Relaxed structures: Ga4NAs2Sb

In Ga4NAs2Sb, one N atom in 4 was replaced by C, O or Ge. All runs used one cell of 32 atoms, in which the atoms and the lattice relaxed.

Ga4NAs2Sb (I-42m), relaxed in r2SCAN+D3(BJ)-ATM:
{"group": "I-42m", "cell": {"a": 5.504, "c": 10.662}, "sites": [["As", "4d", 0, 0.5, 0.25], ["Ga", "8i", 0.2014, 0.2014, 0.3842], ["N", "2b", 0, 0, 0.5], ["Sb", "2a", 0, 0, 0]]}

C substituting for N in Ga4NAs2Sb (I-42m), 1 in 4, relaxed in r2SCAN:
{"group": "I-4m2", "cell": {"a": 7.799, "c": 21.577}, "sites": [["As", "16j", 0.2481, 0.25, 0.6253], ["C", "2a", 0, 0, 0], ["Ga", "8i", 0, 0.1988, 0.9416], ["Ga", "8i", 0, 0.2026, 0.4427], ["Ga", "8i", 0, 0.2964, 0.6931], ["Ga", "8i", 0, 0.2996, 0.1916], ["N", "2b", 0, 0, 0.5], ["N", "2c", 0, 0.5, 0.25], ["N", "2d", 0, 0.5, 0.75], ["Sb", "4e", 0, 0, 0.2482], ["Sb", "4f", 0, 0.5, 0.5016]]}

C substituting for N in Ga4NAs2Sb (I-42m), 1 in 4, relaxed in PBEsol:
{"group": "I-4m2", "cell": {"a": 7.791, "c": 21.454}, "sites": [["As", "16j", 0.248, 0.25, 0.6252], ["C", "2a", 0, 0, 0], ["Ga", "8i", 0, 0.198, 0.9416], ["Ga", "8i", 0, 0.2021, 0.4428], ["Ga", "8i", 0, 0.2967, 0.6932], ["Ga", "8i", 0, 0.3004, 0.1914], ["N", "2b", 0, 0, 0.5], ["N", "2c", 0, 0.5, 0.25], ["N", "2d", 0, 0.5, 0.75], ["Sb", "4e", 0, 0, 0.2479], ["Sb", "4f", 0, 0.5, 0.5018]]}

C substituting for N in Ga4NAs2Sb (I-42m), 1 in 4, relaxed in r2SCAN+D3(BJ)-ATM:
{"group": "I-4m2", "cell": {"a": 7.776, "c": 21.473}, "sites": [["As", "16j", 0.2481, 0.25, 0.6253], ["C", "2a", 0, 0, 0], ["Ga", "8i", 0, 0.1989, 0.9417], ["Ga", "8i", 0, 0.2025, 0.4427], ["Ga", "8i", 0, 0.2964, 0.6931], ["Ga", "8i", 0, 0.2997, 0.1915], ["N", "2b", 0, 0, 0.5], ["N", "2c", 0, 0.5, 0.25], ["N", "2d", 0, 0.5, 0.75], ["Sb", "4e", 0, 0, 0.2481], ["Sb", "4f", 0, 0.5, 0.5016]]}

O substituting for N in Ga4NAs2Sb (I-42m), 1 in 4, relaxed in r2SCAN:
{"group": "I-4m2", "cell": {"a": 7.831, "c": 21.533}, "sites": [["As", "16j", 0.2475, 0.249, 0.3743], ["Ga", "8i", 0, 0.2008, 0.4424], ["Ga", "8i", 0, 0.2079, 0.9396], ["Ga", "8i", 0, 0.2976, 0.693], ["Ga", "8i", 0, 0.299, 0.1924], ["N", "2b", 0, 0, 0.5], ["N", "2c", 0, 0.5, 0.25], ["N", "2d", 0, 0.5, 0.75], ["O", "2a", 0, 0, 0], ["Sb", "4e", 0, 0, 0.249], ["Sb", "4f", 0, 0.5, 0.0005]]}

O substituting for N in Ga4NAs2Sb (I-42m), 1 in 4, relaxed in PBEsol:
{"group": "I-4m2", "cell": {"a": 7.829, "c": 21.396}, "sites": [["As", "16j", 0.2474, 0.2491, 0.3742], ["Ga", "8i", 0, 0.2001, 0.4424], ["Ga", "8i", 0, 0.2073, 0.9396], ["Ga", "8i", 0, 0.2984, 0.6929], ["Ga", "8i", 0, 0.2996, 0.1925], ["N", "2b", 0, 0, 0.5], ["N", "2c", 0, 0.5, 0.25], ["N", "2d", 0, 0.5, 0.75], ["O", "2a", 0, 0, 0], ["Sb", "4e", 0, 0, 0.2492], ["Sb", "4f", 0, 0.5, 0.0006]]}

O substituting for N in Ga4NAs2Sb (I-42m), 1 in 4, relaxed in r2SCAN+D3(BJ)-ATM:
{"group": "I-4m2", "cell": {"a": 7.803, "c": 21.45}, "sites": [["As", "16j", 0.2475, 0.249, 0.3743], ["Ga", "8i", 0, 0.2008, 0.4424], ["Ga", "8i", 0, 0.2076, 0.9397], ["Ga", "8i", 0, 0.2976, 0.693], ["Ga", "8i", 0, 0.2991, 0.1923], ["N", "2b", 0, 0, 0.5], ["N", "2c", 0, 0.5, 0.25], ["N", "2d", 0, 0.5, 0.75], ["O", "2a", 0, 0, 0], ["Sb", "4e", 0, 0, 0.249], ["Sb", "4f", 0, 0.5, 0.0004]]}

Ge substituting for N in Ga4NAs2Sb (I-42m), 1 in 4, relaxed in r2SCAN:
{"group": "I-4m2", "cell": {"a": 7.855, "c": 22.138}, "sites": [["As", "16j", 0.2397, 0.2415, 0.371], ["Ga", "8i", 0, 0.2006, 0.4431], ["Ga", "8i", 0, 0.2287, 0.9285], ["Ga", "8i", 0, 0.2886, 0.6974], ["Ga", "8i", 0, 0.3026, 0.1912], ["Ge", "2a", 0, 0, 0], ["N", "2b", 0, 0, 0.5], ["N", "2c", 0, 0.5, 0.25], ["N", "2d", 0, 0.5, 0.75], ["Sb", "4e", 0, 0, 0.2422], ["Sb", "4f", 0, 0.5, 0.5014]]}

Ge substituting for N in Ga4NAs2Sb (I-42m), 1 in 4, relaxed in PBEsol:
{"group": "I-4m2", "cell": {"a": 7.836, "c": 22.082}, "sites": [["As", "16j", 0.2384, 0.2409, 0.3708], ["Ga", "8i", 0, 0.2001, 0.4433], ["Ga", "8i", 0, 0.2283, 0.9276], ["Ga", "8i", 0, 0.2883, 0.6982], ["Ga", "8i", 0, 0.3043, 0.1911], ["Ge", "2a", 0, 0, 0], ["N", "2b", 0, 0, 0.5], ["N", "2c", 0, 0.5, 0.25], ["N", "2d", 0, 0.5, 0.75], ["Sb", "4e", 0, 0, 0.241], ["Sb", "4f", 0, 0.5, 0.5016]]}

Ge substituting for N in Ga4NAs2Sb (I-42m), 1 in 4, relaxed in r2SCAN+D3(BJ)-ATM:
{"group": "I-4m2", "cell": {"a": 7.827, "c": 22.041}, "sites": [["As", "16j", 0.2395, 0.2414, 0.371], ["Ga", "8i", 0, 0.2006, 0.4431], ["Ga", "8i", 0, 0.2287, 0.9285], ["Ga", "8i", 0, 0.2885, 0.6975], ["Ga", "8i", 0, 0.303, 0.1911], ["Ge", "2a", 0, 0, 0], ["N", "2b", 0, 0, 0.5], ["N", "2c", 0, 0.5, 0.25], ["N", "2d", 0, 0.5, 0.75], ["Sb", "4e", 0, 0, 0.2419], ["Sb", "4f", 0, 0.5, 0.5014]]}
